Crystal record: RhNi6Ag (P4/mmm)

RhNi6Ag was derived from RhNi6Cu (P4/mmm) by replacing Cu by Ag.

PBEsol: plane-wave DFT (VASP), gave the structure
PET-OMat-S: machine-learned potential, relaxed for itself
r2SCAN: meta-GGA DFT (VASP), at the PBEsol geometry

Computing times, on virtual CPUs of a shared Intel Xeon server
Method | k-points | One run
PBEsol (VASP) | 11×11×6 | not given
r2SCAN (VASP) | 11×11×6 | not given
PET-OMat-S | n/a | under 1 s on 1 CPU
PBEsol+DMFT (w2dynamics) | 14×14×6 | 16 min on 16 CPUs
One run is the wall time to compute the 8-atom cell from scratch, at fixed geometry with those k-points, plus any analysis of its bands, orbitals and charges, which differs between methods. DMFT's k-points and times are for primitive cells, which can have fewer atoms, and one run covers its bands and all the iterations of its loop.

The density of states is a broadened average over interpolated bands, and can be 20% or more from the value at the Fermi level itself. Bulk RhNi6Ag was computed with parallel spins. At its relaxed geometry under PBEsol, one antiparallel start ends about 25 meV per magnetic atom higher, and no other order was tried.

The crystal is tetragonal (P4/mmm). Its primitive cell in JSON:
{"lattice_angstrom": [[3.5929, 0.0, 0.0], [0.0, 3.5929, 0.0], [0.0, 0.0, 7.1999]], "species": ["Ni", "Ni", "Ni", "Ni", "Ni", "Ni", "Ag", "Rh"], "fractional": [[0.0, 0.0, 0.0], [0.0, 0.0, 0.5], [0.0, 0.5, 0.2424], [0.0, 0.5, 0.7576], [0.5, 0.0, 0.2424], [0.5, 0.0, 0.7576], [0.5, 0.5, 0.5], [0.5, 0.5, 0.0]]}

At 0 K, PET-OMat-S finds no imaginary vibration in a supercell of 32 atoms. In PBEsol it is unstable against its elements.

Property | PBEsol | PET-OMat-S | r2SCAN
Formation energy (eV/atom) | 0.116 | 0.114 | n/a
Spin moment per atom (μB) | 0.55 | n/a | 0.66
Volume per atom (Å³) | 11.62 | 12.10 | n/a
Bulk modulus (GPa) | n/a | 183 | n/a
Density of states at E_F (states/eV per atom) | 1.41 | n/a | 0.96

It has no band gap in PBEsol, and the states at the Fermi level are mainly Ni d. Dynamical mean-field theory (PBEsol+DMFT in w2dynamics; U = 8.5 eV and J = 0.93 eV on Ni d; U = 4.5 eV and J = 0.67 eV on Rh d) describes the paramagnet at 600 K. Such results depend on U and J. The paramagnet is a Fermi liquid. It has a mass enhancement of 2.1 and no large unscreened d moment.